Crystal record: Al8C4S3O (R3m)

This crystal was derived from Al2CO (R3m; itself made from InP by substitution) by replacing 75% of the O by S in an ordered pattern.

Method
Structure relaxed by PBEsol in the program VASP. Also run on that structure: the hybrid HSE06 (VASP). Relaxed separately: the machine-learned potential MACE-MPA-0.

Computing times, on virtual CPUs of a shared server
Method | k-points | One run
PBEsol (VASP) | 5×5×5 | 2.4 min on 1 CPU
r2SCAN (VASP) | 5×5×5 | 5.9 min on 1 CPU
HSE06 (VASP) | 3×3×3 | 2.8 min on 6 CPUs
MACE-MPA-0 | n/a | under 1 s on 1 CPU
One run is the wall time to compute the 16-atom cell from scratch, at fixed geometry with those k-points, plus any analysis of its bands, orbitals and charges, which differs between methods.

The formation energy's elemental references include diamond-cubic C and the S8 molecule.

Properties
Property | Method and value
Band gap (eV) | PBEsol gives 0.30, HSE06 gives 1.23
Formation energy (eV/atom) | PBEsol gives −0.613, MACE-MPA-0 gives −0.715
Volume per atom (Å³) | PBEsol gives 14.81, MACE-MPA-0 gives 15.10
Bulk modulus (GPa) | MACE-MPA-0 gives 89

In PBEsol the gap is direct in this ordered cell; the valence edge is mainly C p.

Stability
At 0 K, PBEsol finds no imaginary vibration at the zone centre.

Structure
The crystal is trigonal (R3m). Its primitive cell in POSCAR format:
Al8C4S3O
1.0
0 -3.8972 -6.0047
-3.3751 1.9486 -6.0047
3.3751 1.9486 -6.0047
C S O Al
4 3 1 8
Direct
0.1269 0.6269 0.6269
0.1232 0.1243 0.1243
0.6243 0.6232 0.1243
0.6243 0.1243 0.6232
0.1212 0.1205 0.6212
0.1212 0.6212 0.1205
0.6205 0.6212 0.6212
0.6515 0.1515 0.1515
0.9878 0.0335 0.0335
0.0214 0.5214 0.5214
0.5335 0.0335 0.4878
0.5335 0.4878 0.0335
0.9804 0.4804 0.9807
0.9804 0.9807 0.4804
0.4807 0.4804 0.4804
0.469 0.969 0.969